Relaxed structures: W2IrPt

In W2IrPt, every Pt atom was replaced by Cu or Ag. Each began in the structure of W2IrPt, and the atoms and the lattice relaxed within its symmetry.

W2IrCu (Pmm2), relaxed in PBEsol:
{"group": "Pmm2", "cell": {"a": 2.72, "b": 4.374, "c": 4.771}, "sites": [["Cu", "1d", 0.5, 0.5, 0.3338], ["Ir", "1c", 0.5, 0, 0.6569], ["W", "1a", 0, 0, 0.1731], ["W", "1b", 0, 0.5, 0.8361]]}

W2IrAg (Pmm2), relaxed in PBEsol:
{"group": "Pmm2", "cell": {"a": 2.755, "b": 4.486, "c": 4.904}, "sites": [["Ag", "1d", 0.5, 0.5, 0.339], ["Ir", "1c", 0.5, 0, 0.6646], ["W", "1a", 0, 0, 0.1607], ["W", "1b", 0, 0.5, 0.8358]]}

W2IrAg (Pmm2), relaxed in r2SCAN:
{"group": "Pmm2", "cell": {"a": 2.767, "b": 4.502, "c": 4.937}, "sites": [["Ag", "1d", 0.5, 0.5, 0.3402], ["Ir", "1c", 0.5, 0, 0.6634], ["W", "1a", 0, 0, 0.1592], ["W", "1b", 0, 0.5, 0.8371]]}

W2IrCu (Pmm2), held on the lattice of W2IrPt, relaxed in PBEsol:
{"group": "Pmm2", "cell": {"a": 2.749, "b": 4.448, "c": 4.861}, "sites": [["Cu", "1d", 0.5, 0.5, 0.3339], ["Ir", "1c", 0.5, 0, 0.6566], ["W", "1a", 0, 0, 0.1726], ["W", "1b", 0, 0.5, 0.8369]]}

W2IrCu (Pmm2), held on the lattice of W2IrPt, relaxed in r2SCAN:
{"group": "Pmm2", "cell": {"a": 2.758, "b": 4.463, "c": 4.886}, "sites": [["Cu", "1d", 0.5, 0.5, 0.3348], ["Ir", "1c", 0.5, 0, 0.655], ["W", "1a", 0, 0, 0.1721], ["W", "1b", 0, 0.5, 0.8382]]}
